Crystal record: La2Co12As7 (P-6)

The starting structure is that of Nd2Ni12P7 (P-6), with Ni replaced by Co, P replaced by As, and Nd replaced by La.

VASP relaxed the atoms and the lattice in PBE, with PBE PAW potentials (Co, As, La), a 520 eV cutoff, Gaussian smearing of 0.1 eV and 3×3×7 k-points along the computed cell's own vectors. The spins are collinear and spin–orbit coupling is left out, so no moment has an orbital part. An atom's moment is the part within a sphere round it, so the atoms' moments needn't add up to the cell's. In a test, such moments on V to Ni lay typically 0.2 to 0.4 μB from measured ordered moments. In a test, a search of spin orders like the one below ended with antiparallel spins for three in four known antiferromagnets, and with parallel ones for seven in eight ferromagnets.

Computing times, on virtual CPUs of a shared Intel Xeon server
Method | k-points | Work | Runs | Total CPU time
PBE (VASP) | 3×3×7 | 1 cell of 21 atoms, relaxed | 5 | 3.6 h
A total includes any relaxation, mostly from another method's geometry, and further runs for band edges, spin states, other properties or references, whose cells and meshes can differ.

The PBE formation energy is against the pure elements, each relaxed by the same method, and has no fitted corrections. In a test on known compounds, such values lay typically 0.05 eV per atom from measured enthalpies, and over 0.18 in one case of ten. It doesn't show whether the crystal is stable against other compounds.

The crystal is hexagonal (P-6). Its 21-atom cell in JSON:
{"lattice_angstrom": [[9.4372, 0.0, 0.0], [-4.7186, 8.1728, 0.0], [0.0, 0.0, 3.8188]], "species": ["Co", "Co", "Co", "Co", "Co", "Co", "Co", "Co", "Co", "Co", "Co", "Co", "As", "As", "As", "As", "As", "As", "As", "La", "La"], "fractional": [[0.9576, 0.2336, 0.0], [0.276, 0.0424, 0.0], [0.7664, 0.724, 0.0], [0.4586, 0.5177, 0.0], [0.0591, 0.5414, 0.0], [0.4823, 0.9409, 0.0], [0.3847, 0.2908, 0.5], [0.9061, 0.6153, 0.5], [0.7092, 0.0939, 0.5], [0.2143, 0.4466, 0.5], [0.2323, 0.7857, 0.5], [0.5534, 0.7677, 0.5], [0.2251, 0.2658, 0.0], [0.0406, 0.7749, 0.0], [0.7342, 0.9594, 0.0], [0.6286, 0.563, 0.5], [0.9344, 0.3714, 0.5], [0.437, 0.0656, 0.5], [0.3333, 0.6667, 0.0], [0.6667, 0.3333, 0.0], [0.0, 0.0, 0.5]]}

Spin moments in μB, in the same order of atoms:
PBE: 0.62 0.62 0.62 0.35 0.35 0.35 0.28 0.28 0.28 1.11 1.11 1.11 0.00 0.00 0.00 −0.01 −0.01 −0.01 −0.03 −0.02 −0.03

Property | Method and value
Net spin moment of the 21-atom cell | PBE gives 6.68 μB
Formation energy | PBE gives −0.431 eV/atom
Volume | PBE gives 14.03 Å³ per atom

In PBE the state given has parallel spins, and no gap or one of under 0.1 eV. Its spins started with sizes of 2.5 μB on Co. The crystal was first relaxed from a start with parallel spins, and two other patterns of signs were then tried at that geometry. The first state is the one given. The nearest other had antiparallel spins that don't cancel, with a net moment of 2.49 μB for this cell, and lay 8 meV per atom of Co above it. So small a difference leaves the true order open. The relaxation kept the symmetry of the atoms and their starting spins. Any distortions of under 0.02 Å were then averaged out.